Tetragonal KLi2BN2 from first principles

The starting structure is that of KNa2BN2 (I4/mmm), with Na replaced by Li.

We optimised the atoms and lattice with plane-wave LDA in VASP, keeping the symmetry. We then ran G0W0@PBE (ABINIT) and r2SCAN (Quantum ESPRESSO) on the result. For comparison we relaxed it with the machine-learned potential PET-MAD-S 1.6.

Computing times, on virtual CPUs of a shared server
Method | k-points | One run
LDA (VASP) | 7×7×7 | not given
r2SCAN (Quantum ESPRESSO) | 7×7×7 | 3.6 min on 2 CPUs
HSE06@PBE (GPAW) | 4×4×4 | not given
G0W0@PBE (ABINIT) | 3×3×3 | not given
PET-MAD-S 1.6 | n/a | under 1 s on 1 CPU
One run is the wall time to compute the 6-atom cell from scratch, at fixed geometry with those k-points, plus any analysis of its bands, orbitals and charges, which differs between methods.

The G0W0@PBE k-mesh misses a band edge, which was reached by a step of 0.33 eV along the LDA bands.

The crystal is tetragonal (I4/mmm). Its primitive cell in JSON:
{"lattice_angstrom": [[-1.3955, -2.3187, -2.7062], [-1.3955, -2.3187, 2.7062], [-2.4569, 4.6373, 0.0]], "species": ["Li", "Li", "B", "N", "N", "K"], "fractional": [[0.25, 0.75, 0.5], [0.75, 0.25, 0.5], [0.0, 0.0, 0.0], [0.1486, 0.1486, 0.2971], [0.8514, 0.8514, 0.7029], [0.5, 0.5, 0.0]]}

Band gap (eV): LDA gives 3.47, G0W0@PBE gives 5.33, r2SCAN gives 4.12
Formation energy (eV/atom): LDA gives −0.954, PET-MAD-S 1.6 gives −0.904
Volume per atom (Å³): LDA gives 10.98, PET-MAD-S 1.6 gives 11.64
Mean static permittivity: LDA gives 11.1
Bulk modulus (GPa): LDA gives 67, PET-MAD-S 1.6 gives 61
Harmonic-mean electron mass (m_e): LDA gives 0.509, r2SCAN gives 0.492
Harmonic-mean hole mass (m_e): LDA gives 1.21, r2SCAN gives 1.22
Mean electronic permittivity: LDA gives 3.64

In LDA the gap is indirect; the valence edge is mainly N p; the conduction edge is mainly N s and K s.

At 0 K, LDA finds no imaginary vibration at the zone centre.